Relaxed structures: GaAlP2

In GaAlP2, every Al atom was replaced by B, In or Sb. Each began in the structure of GaAlP2, and the atoms and the lattice relaxed within its symmetry.

GaInP2 (Ima2), relaxed in PBEsol:
{"group": "Ima2", "cell": {"a": 8.006, "b": 8.019, "c": 11.307}, "sites": [["Ga", "4a", 0, 0, 0.4998], ["Ga", "4b", 0.25, 0.7499, 0.2503], ["In", "4a", 0, 0, 0.9992], ["In", "4b", 0.25, 0.2491, 0.7499], ["P", "4b", 0.25, 0.5099, 0.1202], ["P", "4b", 0.25, 0.5114, 0.6306], ["P", "8c", 0.0104, 0.7395, 0.875]]}

GaSbP2 (Ima2), relaxed in PBEsol:
{"group": "Ima2", "cell": {"a": 7.696, "b": 9.602, "c": 9.465}, "sites": [["Ga", "4a", 0, 0, 0.9684], ["Ga", "4b", 0.25, 0.7252, 0.7411], ["P", "4b", 0.25, 0.5274, 0.8924], ["P", "4b", 0.25, 0.5399, 0.324], ["P", "8c", 0.0098, 0.2092, 0.104], ["Sb", "4a", 0, 0, 0.5746], ["Sb", "4b", 0.25, 0.2229, 0.2914]]}

GaSbP2 (Ima2), held on the lattice of GaAlP2, relaxed in PBEsol:
{"group": "Ima2", "cell": {"a": 7.715, "b": 7.715, "c": 10.913}, "sites": [["Ga", "4a", 0, 0, 0.6572], ["Ga", "4b", 0.25, 0.7073, 0.7293], ["P", "4b", 0.25, 0.0386, 0.0984], ["P", "4b", 0.25, 0.5998, 0.0401], ["P", "8c", 0.0287, 0.649, 0.8856], ["Sb", "4a", 0, 0, 0.9433], ["Sb", "4b", 0.25, 0.2289, 0.7604]]}
